Relaxed structures: In2Ga2P3As

One point defect at a time was put into In2Ga2P3As: As-on-P antisite (site 2 of 6); In-on-Ga antisite (site 2 of 4); P-on-As antisite (next to 1 Ga and 3 In). The perfect cell has 32 atoms. Its lattice was held, and the atoms relaxed.

In2Ga2P3As (Pm), relaxed in HSE06:
{"group": "Pm", "cell": {"a": 7.029, "b": 4.05, "c": 13.477, "beta": 100.0}, "sites": [["As", "1a", 0.8163, 0, 0.4509], ["As", "1b", 0.5535, 0.5, 0.1735], ["Ga", "1a", 0.2521, 0, 0.7481], ["Ga", "1a", 0.4926, 0, 0.5056], ["Ga", "1b", 0.0121, 0.5, 0.5096], ["Ga", "1b", 0.4946, 0.5, 0.9877], ["In", "1a", 0.0024, 0, 0.9974], ["In", "1a", 0.7519, 0, 0.2516], ["In", "1b", 0.2496, 0.5, 0.2574], ["In", "1b", 0.7483, 0.5, 0.7449], ["P", "1a", 0.0647, 0, 0.1881], ["P", "1a", 0.3215, 0, 0.9282], ["P", "1a", 0.5457, 0, 0.6828], ["P", "1b", 0.0787, 0.5, 0.6893], ["P", "1b", 0.3162, 0.5, 0.4492], ["P", "1b", 0.7997, 0.5, 0.9355]]}

In2Ga2P3As (Pm), relaxed in PBEsol:
{"group": "Pm", "cell": {"a": 6.998, "b": 4.032, "c": 13.421, "beta": 100.01}, "sites": [["As", "1a", 0.8163, 0, 0.4513], ["As", "1b", 0.553, 0.5, 0.1728], ["Ga", "1a", 0.2519, 0, 0.7481], ["Ga", "1a", 0.4924, 0, 0.5056], ["Ga", "1b", 0.0123, 0.5, 0.5097], ["Ga", "1b", 0.494, 0.5, 0.9872], ["In", "1a", 0.0027, 0, 0.9975], ["In", "1a", 0.7517, 0, 0.2518], ["In", "1b", 0.2501, 0.5, 0.2578], ["In", "1b", 0.7487, 0.5, 0.7448], ["P", "1a", 0.0649, 0, 0.1882], ["P", "1a", 0.3216, 0, 0.928], ["P", "1a", 0.5452, 0, 0.6828], ["P", "1b", 0.0793, 0.5, 0.6893], ["P", "1b", 0.3165, 0.5, 0.4496], ["P", "1b", 0.7993, 0.5, 0.9356]]}

In2Ga2P3As (Pm), relaxed in r2SCAN+rVV10:
{"group": "Pm", "cell": {"a": 6.999, "b": 4.031, "c": 13.426, "beta": 100.0}, "sites": [["As", "1a", 0.8163, 0, 0.4514], ["As", "1b", 0.5528, 0.5, 0.1726], ["Ga", "1a", 0.2522, 0, 0.748], ["Ga", "1a", 0.4926, 0, 0.5058], ["Ga", "1b", 0.0122, 0.5, 0.5097], ["Ga", "1b", 0.4942, 0.5, 0.9873], ["In", "1a", 0.0029, 0, 0.9975], ["In", "1a", 0.7511, 0, 0.2519], ["In", "1b", 0.2503, 0.5, 0.2578], ["In", "1b", 0.7488, 0.5, 0.7448], ["P", "1a", 0.0645, 0, 0.1883], ["P", "1a", 0.3219, 0, 0.9278], ["P", "1a", 0.545, 0, 0.6826], ["P", "1b", 0.0796, 0.5, 0.6892], ["P", "1b", 0.3165, 0.5, 0.4497], ["P", "1b", 0.799, 0.5, 0.9356]]}

A neutral As-on-P antisite (site 2 of 6) in In2Ga2P3As (Pm), 32-atom cell, relaxed in HSE06:
32
Lattice="0 -8.0998 0 7.0287 -4.0499 0.0007 -2.3417 4.0499 13.2722" pbc="T T T"
In 7.008 -8.097 0.043
In 7.008 -4.053 0.043
Ga 3.523 -6.075 0.165
Ga 3.521 -2.025 0.167
P 1.257 -6.075 0.857
P 1.259 -2.025 0.852
P 4.601 -8.1 0.952
P 4.601 -4.05 0.952
Ga 4.666 -8.1 3.341
Ga 4.666 -4.05 3.341
In 1.173 -6.075 3.387
In 1.17 -2.025 3.367
P 5.748 -10.125 4.119
P 5.753 -6.075 4.11
P 2.447 -8.107 4.198
P 2.447 -4.043 4.198
Ga 2.386 -8.14 6.545
Ga 5.839 -6.075 6.489
Ga 2.386 -4.009 6.545
Ga 5.796 -2.025 6.5
As 3.514 -6.075 7.322
As 0.005 -4.05 7.285
P 3.518 -2.025 7.31
As 0.005 0 7.285
In 3.535 -6.075 9.925
In -0.007 -4.046 9.931
In 3.533 -2.025 9.857
In -0.007 -0.004 9.931
P 4.68 -8.111 10.79
P 4.68 -4.039 10.79
As 1.188 -6.075 10.981
As 1.204 -2.025 10.971

A neutral As-on-P antisite (site 2 of 6) in In2Ga2P3As (Pm), 32-atom cell, relaxed in PBEsol:
32
Lattice="0 -8.0646 0 6.9976 -4.0323 0.0002 -2.3322 4.0323 13.2173" pbc="T T T"
In 6.975 -8.061 0.042
In 6.975 -4.036 0.042
Ga 3.51 -6.048 0.171
Ga 3.508 -2.016 0.173
P 1.256 -2.016 0.848
P 1.254 -6.048 0.852
P 4.579 -8.065 0.952
P 4.579 -4.032 0.952
Ga 4.647 -8.065 3.328
Ga 4.647 -4.032 3.328
In 1.165 -6.048 3.374
In 1.162 -2.016 3.355
P 5.718 -10.081 4.101
P 5.723 -6.048 4.093
P 2.439 -8.072 4.181
P 2.439 -4.025 4.181
Ga 2.376 -8.106 6.517
Ga 5.812 -6.048 6.46
Ga 2.376 -3.991 6.517
Ga 5.768 -2.016 6.471
As 0.005 -4.033 7.249
As 0.005 0 7.249
As 3.496 -6.048 7.288
P 3.501 -2.016 7.274
In 3.514 -2.016 9.809
In 3.519 -6.048 9.881
In -0.005 -4.029 9.886
In -0.005 -0.003 9.886
P 4.659 -8.078 10.743
P 4.659 -4.019 10.743
As 1.184 -6.048 10.945
As 1.199 -2.016 10.935

A neutral As-on-P antisite (site 2 of 6) in In2Ga2P3As (Pm), 32-atom cell, relaxed in r2SCAN:
32
Lattice="0 -8.0912 0 7.0239 -4.0456 0.0007 -2.34 4.0456 13.2652" pbc="T T T"
In 7.002 -8.088 0.042
In 7.002 -4.049 0.042
Ga 3.521 -6.068 0.169
Ga 3.519 -2.023 0.171
P 1.261 -6.068 0.856
P 1.263 -2.023 0.851
P 4.594 -8.091 0.957
P 4.594 -4.045 0.957
Ga 4.661 -8.091 3.341
Ga 4.661 -4.046 3.341
In 1.171 -6.068 3.386
In 1.168 -2.023 3.368
P 5.739 -10.114 4.117
P 5.744 -6.068 4.109
P 2.449 -8.098 4.199
P 2.449 -4.039 4.199
Ga 2.386 -8.131 6.539
Ga 5.834 -6.068 6.483
Ga 2.386 -4.006 6.539
Ga 5.791 -2.023 6.494
As 3.511 -6.068 7.314
As 0.006 -4.046 7.275
P 3.515 -2.023 7.3
As 0.006 0 7.275
In 3.527 -2.023 9.848
In 3.532 -6.068 9.917
In -0.003 -4.043 9.923
In -0.003 -0.003 9.923
P 4.678 -8.103 10.782
P 4.678 -4.033 10.782
As 1.19 -6.068 10.984
As 1.204 -2.023 10.974

A neutral As-on-P antisite (site 2 of 6) in In2Ga2P3As (Pm), 32-atom cell, relaxed in r2SCAN+rVV10:
32
Lattice="0 -8.0619 0 6.9993 -4.0309 0.0004 -2.3323 4.0309 13.222" pbc="T T T"
In 6.976 -8.059 0.041
In 6.976 -4.034 0.041
Ga 3.51 -6.046 0.17
Ga 3.508 -2.015 0.172
P 1.259 -2.015 0.848
P 1.257 -6.046 0.852
P 4.578 -8.062 0.954
P 4.578 -4.031 0.954
Ga 4.645 -8.062 3.33
Ga 4.645 -4.031 3.33
In 1.165 -6.046 3.375
In 1.162 -2.015 3.357
P 5.718 -10.077 4.104
P 5.722 -6.046 4.096
P 2.441 -8.069 4.185
P 2.441 -4.024 4.185
Ga 2.376 -8.101 6.519
Ga 5.813 -6.046 6.463
Ga 2.376 -3.991 6.519
Ga 5.771 -2.015 6.474
As 3.498 -6.046 7.29
As 0.006 -4.031 7.25
P 3.502 -2.015 7.275
As 0.006 0 7.25
In 3.516 -2.015 9.813
In 3.516 -6.046 9.883
In -0.001 -4.027 9.889
In -0.001 -0.004 9.889
P 4.663 -8.073 10.746
P 4.663 -4.02 10.746
As 1.203 -2.015 10.941
As 1.184 -6.046 10.952

A neutral In-on-Ga antisite (site 2 of 4) in In2Ga2P3As (Pm), 32-atom cell, relaxed in HSE06:
32
Lattice="0 -8.0998 0 7.0287 -4.0499 0.0007 -2.3417 4.0499 13.2722" pbc="T T T"
In 7.01 -8.1 0.045
In 7.008 -4.05 0.034
Ga 3.527 -6.075 0.159
Ga 3.527 -2.025 0.159
P 1.259 -6.072 0.839
P 1.259 -2.028 0.839
P 4.611 -8.1 0.935
P 4.603 -4.05 0.95
Ga 4.679 -8.1 3.313
Ga 4.664 -4.05 3.341
In 1.162 -6.06 3.36
In 1.162 -2.039 3.36
P 5.746 -10.124 4.121
P 2.449 -8.1 4.082
P 5.746 -6.076 4.121
P 2.448 -4.05 4.211
Ga 5.793 -6.073 6.507
Ga 5.793 -2.027 6.507
In 2.398 -8.1 6.581
Ga 2.412 -4.05 6.565
As 0.004 -4.05 7.283
As -0.097 0 7.335
P 3.564 -5.987 7.357
P 3.564 -2.112 7.357
In 3.545 -6.059 9.886
In -0.013 -4.05 9.927
In 3.545 -2.041 9.886
In -0.019 0 9.964
P 4.672 -8.1 10.776
P 4.677 -4.05 10.814
As 1.203 -6.07 10.968
As 1.203 -2.03 10.968

A neutral In-on-Ga antisite (site 2 of 4) in In2Ga2P3As (Pm), 32-atom cell, relaxed in PBEsol:
32
Lattice="0 -8.0646 0 6.9976 -4.0323 0.0002 -2.3322 4.0323 13.2173" pbc="T T T"
In 6.977 -8.065 0.045
In 6.974 -4.032 0.033
Ga 3.515 -6.048 0.165
Ga 3.515 -2.016 0.165
P 1.257 -6.046 0.835
P 1.257 -2.019 0.835
P 4.589 -8.065 0.934
P 4.581 -4.032 0.95
Ga 4.66 -8.065 3.3
In 1.154 -6.033 3.347
Ga 4.645 -4.032 3.328
In 1.154 -2.032 3.347
P 5.715 -10.079 4.103
P 2.441 -8.065 4.062
P 5.715 -6.05 4.103
P 2.44 -4.032 4.194
Ga 5.765 -6.047 6.477
Ga 2.401 -4.032 6.536
Ga 5.765 -2.017 6.477
In 2.386 -8.065 6.554
As 0.004 -4.032 7.247
P 3.548 -5.958 7.322
P 3.548 -2.107 7.322
As -0.101 0 7.302
In 3.528 -6.033 9.84
In 3.528 -2.032 9.84
In -0.01 -4.032 9.883
In -0.018 0 9.922
P 4.651 -8.065 10.729
P 4.654 -4.032 10.77
As 1.199 -6.044 10.931
As 1.199 -2.021 10.931

A neutral In-on-Ga antisite (site 2 of 4) in In2Ga2P3As (Pm), 32-atom cell, relaxed in r2SCAN:
32
Lattice="0 -8.0912 0 7.0239 -4.0456 0.0007 -2.34 4.0456 13.2652" pbc="T T T"
In 7.005 -8.091 0.046
In 7.002 -4.046 0.034
Ga 3.526 -6.068 0.162
Ga 3.526 -2.023 0.162
P 1.264 -6.066 0.838
P 1.264 -2.026 0.838
P 4.605 -8.091 0.938
P 4.596 -4.046 0.955
Ga 4.674 -8.091 3.311
Ga 4.659 -4.046 3.341
In 1.16 -6.053 3.359
In 1.16 -2.038 3.359
P 5.736 -10.113 4.12
P 2.452 -8.091 4.078
P 5.736 -6.07 4.12
P 2.451 -4.046 4.212
Ga 5.787 -6.066 6.501
Ga 5.787 -2.026 6.501
In 2.396 -8.091 6.578
Ga 2.412 -4.046 6.558
P 3.563 -5.977 7.349
As 0.004 -4.046 7.273
P 3.563 -2.115 7.349
As -0.101 0 7.326
In 3.541 -6.052 9.879
In -0.008 -4.046 9.919
In 3.541 -2.039 9.879
In -0.017 0 9.958
P 4.671 -8.091 10.768
P 4.674 -4.046 10.809
As 1.204 -6.064 10.97
As 1.204 -2.027 10.97

A neutral In-on-Ga antisite (site 2 of 4) in In2Ga2P3As (Pm), 32-atom cell, relaxed in r2SCAN+rVV10:
32
Lattice="0 -8.0619 0 6.9993 -4.0309 0.0004 -2.3323 4.0309 13.222" pbc="T T T"
In 6.979 -8.062 0.045
In 6.976 -4.031 0.032
Ga 3.515 -6.047 0.163
Ga 3.515 -2.015 0.163
P 1.26 -6.044 0.835
P 1.26 -2.018 0.835
P 4.589 -8.062 0.936
P 4.58 -4.031 0.952
Ga 4.659 -8.062 3.301
In 1.154 -6.031 3.348
Ga 4.643 -4.031 3.33
In 1.154 -2.031 3.348
P 5.715 -10.076 4.106
P 2.443 -8.062 4.064
P 5.715 -6.047 4.106
P 2.442 -4.031 4.198
Ga 5.767 -6.044 6.48
Ga 2.401 -4.031 6.537
Ga 5.767 -2.018 6.48
In 2.386 -8.062 6.557
As 0.004 -4.031 7.248
P 3.55 -5.954 7.324
P 3.55 -2.108 7.324
As -0.101 0 7.302
In 3.527 -6.029 9.845
In 3.527 -2.033 9.845
In -0.009 -4.031 9.884
In -0.012 0 9.923
P 4.652 -8.062 10.732
P 4.661 -4.031 10.774
As 1.2 -6.04 10.938
As 1.2 -2.022 10.938

A neutral P-on-As antisite (next to 1 Ga and 3 In) in In2Ga2P3As (Pm), 32-atom cell, relaxed in HSE06:
32
Lattice="0 -8.0998 0 7.0287 -4.0499 0.0007 -2.3417 4.0499 13.2722" pbc="T T T"
In 7.005 -8.096 0.036
In 7.005 -4.053 0.036
Ga 3.524 -2.025 0.091
Ga 3.527 -6.075 0.16
P 1.269 -2.025 0.841
P 4.596 -8.107 0.937
P 1.258 -6.075 0.852
P 4.596 -4.042 0.937
Ga 4.664 -8.103 3.336
Ga 4.664 -4.046 3.336
In 1.172 -6.075 3.382
In 1.176 -2.025 3.377
P 5.748 -10.125 4.123
P 5.749 -6.075 4.125
P 2.45 -8.099 4.21
P 2.45 -4.05 4.21
Ga 5.795 -6.075 6.525
Ga 5.796 -2.025 6.51
Ga 2.408 -8.099 6.565
Ga 2.408 -4.051 6.565
P 3.51 -6.075 7.329
As 0.008 -4.055 7.304
P 3.517 -2.025 7.313
As 0.008 0.005 7.304
In 3.495 -6.075 9.886
In 3.535 -2.025 9.86
In 0.01 -4.085 9.959
In 0.01 0.035 9.959
P 4.674 -8.098 10.778
P 4.674 -4.052 10.778
P 1.201 -6.075 10.96
As 1.2 -2.025 10.968

A neutral P-on-As antisite (next to 1 Ga and 3 In) in In2Ga2P3As (Pm), 32-atom cell, relaxed in PBEsol:
32
Lattice="0 -8.0646 0 6.9976 -4.0323 0.0002 -2.3322 4.0323 13.2173" pbc="T T T"
In 6.972 -8.061 0.035
In 6.972 -4.036 0.035
Ga 3.512 -2.016 0.094
Ga 3.515 -6.048 0.166
P 1.255 -6.048 0.847
P 1.267 -2.016 0.837
P 4.574 -8.073 0.937
P 4.574 -4.024 0.937
Ga 4.645 -8.068 3.322
Ga 4.645 -4.028 3.322
In 1.164 -6.048 3.369
In 1.168 -2.016 3.365
P 5.718 -10.081 4.106
P 5.718 -6.048 4.108
P 2.442 -8.064 4.193
P 2.442 -4.033 4.193
Ga 2.397 -8.063 6.537
Ga 5.767 -6.048 6.498
Ga 2.397 -4.034 6.537
Ga 5.769 -2.016 6.482
P 3.492 -6.048 7.293
As 0.008 -4.038 7.269
P 3.499 -2.016 7.276
As 0.008 0.005 7.269
In 3.477 -6.048 9.839
In 3.518 -2.016 9.813
In 0.012 -4.068 9.916
In 0.012 0.036 9.916
P 4.652 -8.063 10.731
P 4.652 -4.034 10.731
P 1.197 -6.048 10.922
As 1.196 -2.016 10.93

A neutral P-on-As antisite (next to 1 Ga and 3 In) in In2Ga2P3As (Pm), 32-atom cell, relaxed in r2SCAN:
32
Lattice="0 -8.0912 0 7.0239 -4.0456 0.0007 -2.34 4.0456 13.2652" pbc="T T T"
In 6.999 -8.088 0.036
In 6.999 -4.049 0.036
Ga 3.522 -2.023 0.095
Ga 3.525 -6.068 0.164
P 1.273 -2.023 0.84
P 4.589 -8.098 0.942
P 1.262 -6.068 0.851
P 4.589 -4.038 0.942
Ga 4.659 -8.095 3.336
Ga 4.659 -4.042 3.336
In 1.17 -6.068 3.382
In 1.174 -2.023 3.377
P 5.739 -10.114 4.122
P 5.74 -6.068 4.123
P 2.453 -8.091 4.211
P 2.453 -4.046 4.211
Ga 5.79 -6.068 6.519
Ga 5.792 -2.023 6.504
Ga 2.407 -8.09 6.558
Ga 2.407 -4.047 6.558
P 3.507 -6.068 7.319
As 0.008 -4.051 7.294
P 3.514 -2.023 7.303
As 0.008 0.005 7.294
In 3.491 -6.068 9.877
In 3.531 -2.023 9.851
In 0.013 -4.08 9.952
In 0.013 0.034 9.952
P 4.672 -8.089 10.77
P 4.672 -4.048 10.77
P 1.202 -6.068 10.964
As 1.201 -2.023 10.97

A neutral P-on-As antisite (next to 1 Ga and 3 In) in In2Ga2P3As (Pm), 32-atom cell, relaxed in r2SCAN+rVV10:
32
Lattice="0 -8.0619 0 6.9993 -4.0309 0.0004 -2.3323 4.0309 13.222" pbc="T T T"
In 6.973 -8.059 0.035
In 6.973 -4.034 0.035
Ga 3.511 -2.015 0.096
Ga 3.514 -6.046 0.165
P 1.258 -6.046 0.848
P 1.269 -2.015 0.837
P 4.573 -8.069 0.94
P 4.573 -4.023 0.94
Ga 4.643 -8.066 3.325
Ga 4.643 -4.027 3.325
In 1.164 -6.046 3.371
In 1.168 -2.015 3.366
P 5.718 -10.077 4.109
P 5.718 -6.046 4.11
P 2.444 -8.061 4.197
P 2.444 -4.031 4.197
Ga 2.397 -8.061 6.538
Ga 5.77 -6.046 6.499
Ga 2.397 -4.032 6.538
Ga 5.771 -2.015 6.484
P 3.494 -6.046 7.294
As 0.009 -4.036 7.269
P 3.501 -2.015 7.278
As 0.009 0.005 7.269
In 3.477 -6.046 9.842
In 3.518 -2.015 9.817
In 0.015 -4.065 9.917
In 0.015 0.034 9.917
P 4.656 -8.06 10.734
P 4.656 -4.033 10.734
P 1.198 -6.046 10.93
As 1.197 -2.015 10.938
